Relaxed structures: Ti2Mo2C3

In Ti2Mo2C3, one C atom in 12 (next to 6 Ti) was replaced by B or N. All runs used one cell of 28 atoms, in which the atoms and the lattice relaxed.

Ti2Mo2C3 (R-3m), relaxed in r2SCAN+SOC:
{"group": "R-3m", "cell": {"a": 3.018, "c": 29.44}, "sites": [["C", "3a", 0, 0, 0], ["C", "6c", 0, 0, 0.2466], ["Mo", "6c", 0, 0, 0.1263], ["Ti", "6c", 0, 0, 0.3756]]}

B substituting for C (next to 6 Ti) in Ti2Mo2C3 (R-3m), 1 in 12, relaxed in r2SCAN:
{"group": "R-3m", "cell": {"a": 6.069, "c": 29.359}, "sites": [["B", "3a", 0, 0, 0], ["C", "6c", 0, 0, 0.2459], ["C", "9e", 0, 0.5, 0], ["C", "18h", 0.001, 0.5005, 0.2461], ["Mo", "6c", 0, 0, 0.1259], ["Mo", "18h", 0.0011, 0.5005, 0.1264], ["Ti", "6c", 0, 0, 0.3752], ["Ti", "18h", 0.0045, 0.5023, 0.3761]]}

B substituting for C (next to 6 Ti) in Ti2Mo2C3 (R-3m), 1 in 12, relaxed in PBEsol:
{"group": "R-3m", "cell": {"a": 6.026, "c": 29.166}, "sites": [["B", "3a", 0, 0, 0], ["C", "6c", 0, 0, 0.246], ["C", "9e", 0, 0.5, 0], ["C", "18h", 0.0009, 0.5004, 0.2462], ["Mo", "6c", 0, 0, 0.1259], ["Mo", "18h", 0.0011, 0.5006, 0.1264], ["Ti", "6c", 0, 0, 0.3753], ["Ti", "18h", 0.0051, 0.5025, 0.3762]]}

B substituting for C (next to 6 Ti) in Ti2Mo2C3 (R-3m), 1 in 12, relaxed in r2SCAN+SOC:
{"group": "R-3m", "cell": {"a": 6.069, "c": 29.363}, "sites": [["B", "3a", 0, 0, 0], ["C", "6c", 0, 0, 0.2459], ["C", "9e", 0, 0.5, 0], ["C", "18h", 0.001, 0.5005, 0.2461], ["Mo", "6c", 0, 0, 0.1259], ["Mo", "18h", 0.0011, 0.5005, 0.1264], ["Ti", "6c", 0, 0, 0.3752], ["Ti", "18h", 0.0045, 0.5023, 0.3761]]}

N substituting for C (next to 6 Ti) in Ti2Mo2C3 (R-3m), 1 in 12, relaxed in r2SCAN:
{"group": "R-3m", "cell": {"a": 6.011, "c": 29.512}, "sites": [["C", "6c", 0, 0, 0.2475], ["C", "9e", 0, 0.5, 0], ["C", "18h", 0.0006, 0.5003, 0.7529], ["Mo", "6c", 0, 0, 0.1264], ["Mo", "18h", 0.0003, 0.5002, 0.8737], ["N", "3a", 0, 0, 0], ["Ti", "6c", 0, 0, 0.3758], ["Ti", "18h", 0.0002, 0.5001, 0.376]]}

N substituting for C (next to 6 Ti) in Ti2Mo2C3 (R-3m), 1 in 12, relaxed in PBEsol:
{"group": "R-3m", "cell": {"a": 5.975, "c": 29.275}, "sites": [["C", "6c", 0, 0, 0.2473], ["C", "9e", 0, 0.5, 0], ["C", "18h", 0.0006, 0.5003, 0.7531], ["Mo", "6c", 0, 0, 0.1264], ["Mo", "18h", 0.0004, 0.5002, 0.8737], ["N", "3a", 0, 0, 0], ["Ti", "6c", 0, 0, 0.3758], ["Ti", "18h", 0.0003, 0.5001, 0.624]]}

N substituting for C (next to 6 Ti) in Ti2Mo2C3 (R-3m), 1 in 12, relaxed in r2SCAN+SOC:
{"group": "R-3m", "cell": {"a": 6.01, "c": 29.518}, "sites": [["C", "6c", 0, 0, 0.2475], ["C", "9e", 0, 0.5, 0], ["C", "18h", 0.0006, 0.5003, 0.7529], ["Mo", "6c", 0, 0, 0.1264], ["Mo", "18h", 0.0003, 0.5002, 0.8737], ["N", "3a", 0, 0, 0], ["Ti", "6c", 0, 0, 0.3758], ["Ti", "18h", 0.0002, 0.5001, 0.376]]}
